Relaxed structures: LaYO3

Biaxial strain was applied to LaYO3 in the (10-10) plane. Positive strain is tensile. The atoms and the rest of the lattice relaxed, so that the only stress is the imposed one.

LaYO3 (P3m1), +0.75% biaxial strain in the (10-10) plane, relaxed in PBE (VASP):
{"group": "Cm", "cell": {"a": 6.538, "b": 3.841, "c": 6.093, "beta": 90.72}, "sites": [["La", "2a", 0.1694, 0.5, 0.7682], ["O", "2a", 0.0044, 0, 0.9996], ["O", "2a", 0.166, 0.5, 0.3358], ["O", "2a", 0.3319, 0, 0.6321], ["Y", "2a", 0.3283, 0, 0.2643]]}

LaYO3 (P3m1), +1.5% biaxial strain in the (10-10) plane, relaxed in PBE (VASP):
{"group": "Cm", "cell": {"a": 6.48, "b": 3.869, "c": 6.138, "beta": 91.47}, "sites": [["La", "2a", 0.3277, 0, 0.2319], ["O", "2a", 0.1694, 0.5, 0.3683], ["O", "2a", 0.3349, 0, 0.6639], ["O", "2a", 0.4912, 0.5, 0.0012], ["Y", "2a", 0.1768, 0.5, 0.7347]]}

LaYO3 (P3m1), +2.25% biaxial strain in the (10-10) plane, relaxed in PBE (VASP):
{"group": "Cm", "cell": {"a": 6.431, "b": 3.898, "c": 6.184, "beta": 92.21}, "sites": [["La", "2a", 0.3249, 0, 0.2321], ["O", "2a", 0.1708, 0.5, 0.3686], ["O", "2a", 0.3359, 0, 0.6636], ["O", "2a", 0.4868, 0.5, 0.0024], ["Y", "2a", 0.1816, 0.5, 0.7333]]}

LaYO3 (P3m1), +2.25% biaxial strain in the (10-10) plane, other dimensions held, relaxed in PBE (VASP):
{"group": "Cm", "cell": {"a": 6.603, "b": 3.898, "c": 6.183, "beta": 90.0}, "sites": [["La", "2a", 0.3311, 0, 0.2308], ["O", "2a", 0.1682, 0.5, 0.3681], ["O", "2a", 0.3338, 0, 0.6654], ["O", "2a", 0.4959, 0.5, 0.0048], ["Y", "2a", 0.1709, 0.5, 0.7309]]}
